Relaxed structures: Nb2InC

Biaxial strain was applied to Nb2InC in the (11-20) plane. Positive strain is tensile. Indices refer to the conventional cell of the ordered crystal (P63/mmc). The atoms and the rest of the lattice relaxed, so that the only stress is the imposed one.

Nb2InC (P63/mmc), -0.75% biaxial strain in the (11-20) plane, relaxed in r2SCAN (VASP):
{"group": "Cmcm", "cell": {"a": 3.198, "b": 5.47, "c": 14.336}, "sites": [["C", "4a", 0, 0, 0], ["In", "4c", 0, 0.3309, 0.25], ["Nb", "8f", 0, 0.3338, 0.5827]]}

Nb2InC (P63/mmc), -0.75% biaxial strain in the (11-20) plane, relaxed in PBEsol (GPAW):
{"group": "Cmcm", "cell": {"a": 3.17, "b": 5.424, "c": 14.196}, "sites": [["C", "4a", 0, 0, 0], ["In", "4c", 0, 0.3308, 0.25], ["Nb", "8f", 0, 0.3339, 0.5829]]}

Nb2InC (P63/mmc), +0.75% biaxial strain in the (11-20) plane, relaxed in r2SCAN (VASP):
{"group": "Cmcm", "cell": {"a": 3.167, "b": 5.552, "c": 14.553}, "sites": [["C", "4a", 0, 0, 0], ["In", "4c", 0, 0.3354, 0.75], ["Nb", "8f", 0, 0.3329, 0.0819]]}

Nb2InC (P63/mmc), +0.75% biaxial strain in the (11-20) plane, relaxed in PBEsol (GPAW):
{"group": "Cmcm", "cell": {"a": 3.141, "b": 5.506, "c": 14.411}, "sites": [["C", "4a", 0, 0, 0], ["In", "4c", 0, 0.3354, 0.75], ["Nb", "8f", 0, 0.3328, 0.0821]]}

Nb2InC (P63/mmc), +1.5% biaxial strain in the (11-20) plane, relaxed in r2SCAN (VASP):
{"group": "Cmcm", "cell": {"a": 3.153, "b": 5.594, "c": 14.661}, "sites": [["C", "4a", 0, 0, 0], ["In", "4c", 0, 0.3371, 0.75], ["Nb", "8f", 0, 0.3326, 0.0816]]}

Nb2InC (P63/mmc), +1.5% biaxial strain in the (11-20) plane, relaxed in PBEsol (GPAW):
{"group": "Cmcm", "cell": {"a": 3.128, "b": 5.547, "c": 14.518}, "sites": [["C", "4a", 0, 0, 0], ["In", "4c", 0, 0.3372, 0.75], ["Nb", "8f", 0, 0.3324, 0.0817]]}

Nb2InC (P63/mmc), +1.5% biaxial strain in the (11-20) plane, other dimensions held, relaxed in r2SCAN (VASP):
{"group": "Cmcm", "cell": {"a": 3.182, "b": 5.594, "c": 14.661}, "sites": [["C", "4a", 0, 0, 0], ["In", "4c", 0, 0.3357, 0.75], ["Nb", "8f", 0, 0.3328, 0.0813]]}

Nb2InC (P63/mmc), +1.5% biaxial strain in the (11-20) plane, other dimensions held, relaxed in PBEsol (GPAW):
{"group": "Cmcm", "cell": {"a": 3.155, "b": 5.547, "c": 14.518}, "sites": [["C", "4a", 0, 0, 0], ["In", "4c", 0, 0.3357, 0.75], ["Nb", "8f", 0, 0.3327, 0.0815]]}
